Relaxed structures: TaNbMoMn

One point defect at a time was put into TaNbMoMn: Mn vacancy; Mn-on-Mo antisite. The perfect cell has 32 atoms. Its lattice was held, and the atoms relaxed.

TaNbMoMn (F-43m), relaxed in optPBE-vdW (VASP):
{"group": "F-43m", "cell": {"a": 6.317}, "sites": [["Mn", "4c", 0.25, 0.25, 0.25], ["Mo", "4d", 0.25, 0.25, 0.75], ["Nb", "4b", 0, 0, 0.5], ["Ta", "4a", 0, 0, 0]]}

A neutral Mn vacancy in TaNbMoMn (F-43m), 32-atom cell, relaxed in r2SCAN (our DFT code):
{"group": "F-43m", "cell": {"a": 12.557}, "sites": [["Mn", "4b", 0, 0, 0.5], ["Mn", "24g", 0.0002, 0.25, 0.25], ["Mo", "4c", 0.25, 0.25, 0.25], ["Mo", "4d", 0.25, 0.25, 0.75], ["Mo", "24f", 0, 0, 0.25], ["Nb", "16e", 0.1245, 0.1245, 0.8755], ["Nb", "16e", 0.1252, 0.1252, 0.3748], ["Ta", "16e", 0.1253, 0.1253, 0.1253], ["Ta", "16e", 0.1255, 0.1255, 0.6255]]}

A neutral Mn vacancy in TaNbMoMn (F-43m), 32-atom cell, relaxed in PBEsol (our DFT code):
{"group": "F-43m", "cell": {"a": 12.47}, "sites": [["Mn", "4b", 0, 0, 0.5], ["Mn", "24g", 0.0002, 0.25, 0.25], ["Mo", "4c", 0.25, 0.25, 0.25], ["Mo", "4d", 0.25, 0.25, 0.75], ["Mo", "24f", 0, 0, 0.2505], ["Nb", "16e", 0.1242, 0.1242, 0.8758], ["Nb", "16e", 0.1253, 0.1253, 0.3747], ["Ta", "16e", 0.1248, 0.1248, 0.1248], ["Ta", "16e", 0.1255, 0.1255, 0.6255]]}

A neutral Mn vacancy in TaNbMoMn (F-43m), 32-atom cell, relaxed in optPBE-vdW (VASP):
{"group": "F-43m", "cell": {"a": 12.634}, "sites": [["Mn", "4b", 0, 0, 0.5], ["Mn", "24g", 0.0002, 0.25, 0.25], ["Mo", "4c", 0.25, 0.25, 0.25], ["Mo", "4d", 0.25, 0.25, 0.75], ["Mo", "24f", 0, 0, 0.2501], ["Nb", "16e", 0.1243, 0.1243, 0.8757], ["Nb", "16e", 0.1253, 0.1253, 0.3747], ["Ta", "16e", 0.1249, 0.1249, 0.1249], ["Ta", "16e", 0.1255, 0.1255, 0.6255]]}

A neutral Mn-on-Mo antisite in TaNbMoMn (F-43m), 32-atom cell, relaxed in r2SCAN (our DFT code):
{"group": "F-43m", "cell": {"a": 12.557}, "sites": [["Mn", "4a", 0, 0, 0], ["Mn", "4b", 0, 0, 0.5], ["Mn", "4d", 0.25, 0.25, 0.75], ["Mn", "24g", 0.0021, 0.25, 0.75], ["Mo", "4c", 0.25, 0.25, 0.25], ["Mo", "24f", 0, 0, 0.25], ["Nb", "16e", 0.1243, 0.1243, 0.3757], ["Nb", "16e", 0.1266, 0.1266, 0.8734], ["Ta", "16e", 0.1245, 0.1245, 0.1245], ["Ta", "16e", 0.1269, 0.1269, 0.6269]]}

A neutral Mn-on-Mo antisite in TaNbMoMn (F-43m), 32-atom cell, relaxed in PBEsol (our DFT code):
{"group": "F-43m", "cell": {"a": 12.47}, "sites": [["Mn", "4a", 0, 0, 0], ["Mn", "4b", 0, 0, 0.5], ["Mn", "4d", 0.25, 0.25, 0.75], ["Mn", "24g", 0.0019, 0.25, 0.75], ["Mo", "4c", 0.25, 0.25, 0.25], ["Mo", "24f", 0, 0, 0.25], ["Nb", "16e", 0.1244, 0.1244, 0.3756], ["Nb", "16e", 0.1265, 0.1265, 0.8735], ["Ta", "16e", 0.1245, 0.1245, 0.1245], ["Ta", "16e", 0.1268, 0.1268, 0.6268]]}

A neutral Mn-on-Mo antisite in TaNbMoMn (F-43m), 32-atom cell, relaxed in optPBE-vdW (VASP):
{"group": "F-43m", "cell": {"a": 12.634}, "sites": [["Mn", "4a", 0, 0, 0], ["Mn", "4b", 0, 0, 0.5], ["Mn", "4d", 0.25, 0.25, 0.75], ["Mn", "24g", 0.0021, 0.25, 0.75], ["Mo", "4c", 0.25, 0.25, 0.25], ["Mo", "24f", 0, 0, 0.25], ["Nb", "16e", 0.1243, 0.1243, 0.3757], ["Nb", "16e", 0.1265, 0.1265, 0.8735], ["Ta", "16e", 0.1245, 0.1245, 0.1245], ["Ta", "16e", 0.1269, 0.1269, 0.6269]]}
